Relaxed structures: Mg2SnS3

In Mg2SnS3, one S atom in 27 (next to 3 Mg and 3 Sn) was replaced by Cl or Br. All runs used one cell of 54 atoms, in which the atoms and the lattice relaxed.

Br substituting for S (next to 3 Mg and 3 Sn) in Mg2SnS3 (P-3m1), 1 in 27, spin-polarized, relaxed in PBEsol:
{"group": "R3m", "cell": {"a": 11.31, "c": 29.02}, "sites": [["Br", "3a", 0, 0, 0.3008], ["Mg", "3a", 0, 0, 0.1051], ["Mg", "3a", 0, 0, 0.4401], ["Mg", "3a", 0, 0, 0.7748], ["Mg", "9b", 0.2139, 0.4277, 0.0076], ["Mg", "9b", 0.2198, 0.4396, 0.67], ["Mg", "9b", 0.2221, 0.4443, 0.3367], ["Mg", "18c", 0.0058, 0.335, 0.4402], ["S", "3a", 0, 0, 0.6202], ["S", "3a", 0, 0, 0.9521], ["S", "9b", 0.1082, 0.5541, 0.0568], ["S", "9b", 0.1093, 0.2186, 0.0559], ["S", "9b", 0.1101, 0.2202, 0.722], ["S", "9b", 0.2208, 0.1104, 0.8254], ["S", "9b", 0.2211, 0.4421, 0.1574], ["S", "9b", 0.2213, 0.4425, 0.8202], ["S", "18c", 0.0014, 0.3346, 0.954], ["Sn", "9b", 0.1035, 0.207, 0.2139], ["Sn", "9b", 0.1098, 0.5549, 0.5578], ["Sn", "9b", 0.1103, 0.5552, 0.2233]]}
